Crystal record: Co6AlGa (P4/nmm)

Co6AlGa was built from Rh3Ga (I4/mmm) by replacing Rh by Co, then making a 2 + 2 superlattice of Ga and Al (001) planes.

Method
Structure relaxed by PBEsol in the program GPAW. Also run on that structure: MS-PBEl (VASP). Relaxed separately: the machine-learned potential MACE-MPA-0 and r2SCAN (VASP).

Computing times, on virtual CPUs of a shared Intel Xeon server
Method | k-points | One run
PBEsol (GPAW) | 9×9×3 | 5 min on 8 CPUs
MS-PBEl (VASP) | 9×9×3 | not given
r2SCAN (VASP) | 9×9×3 | not given
MACE-MPA-0 | n/a | under 1 s on 1 CPU
PBEsol+DMFT (w2dynamics) | 10×10×4 | not given
One run is the wall time to compute the 16-atom cell from scratch, at fixed geometry with those k-points, plus any analysis of its bands, orbitals and charges, which differs between methods. DMFT's k-points and times are for primitive cells, which can have fewer atoms, and one run covers its bands and all the iterations of its loop.

MS-PBEl is a meta-GGA “made simple”, meant for molecules on metals. The density of states is a broadened average over interpolated bands, and can be 20% or more from the value at the Fermi level itself. The spins were started parallel, and another order may lie lower. A review of the runs doubts the spin moment per atom, density of states and formation energy from MS-PBEl (VASP), as the run may have ended in a false, metastable or unconverged electronic or spin state.

Structure
{"space_group": "P4/nmm (No. 129, origin choice 1)", "abc_angstrom": [3.625, 3.625, 13.499], "angles": [90, 90, 90], "sites": [["Al", "2c", 0.5, 0, 0.1245], ["Ga", "2c", 0, 0.5, 0.3745], ["Co", "2c", 0, 0.5, 0.1243], ["Co", "2c", 0.5, 0, 0.3744], ["Co", "2a", 0, 0, 0], ["Co", "2b", 0, 0, 0.5], ["Co", "4f", 0, 0, 0.249]]}

Properties
Property | Method and value
Formation energy (eV/atom) | PBEsol gives −0.146, MACE-MPA-0 gives −0.153
Spin moment per atom (μB) | PBEsol gives 0.93, MS-PBEl gives 1.12, r2SCAN gives 1.21
Volume per atom (Å³) | PBEsol gives 11.09, MACE-MPA-0 gives 11.52
Bulk modulus (GPa) | MACE-MPA-0 gives 172
Density of states within 0.4 eV of E_F (states/eV per atom) | PBEsol gives 1.30, MS-PBEl gives 0.68, r2SCAN gives 0.66

It has no band gap in PBEsol, and the states at the Fermi level are mainly Co d. Dynamical mean-field theory (PBEsol+DMFT in w2dynamics; U = 7.3 eV and J = 0.88 eV on Co d) describes the paramagnet at 600 K. Such results depend on U and J. The paramagnet is a Fermi liquid. It has a mass enhancement of 2.1 and unscreened d moments of up to 0.9 μB.

Stability
At 0 K, MACE-MPA-0 finds no imaginary vibration in a supercell of 64 atoms.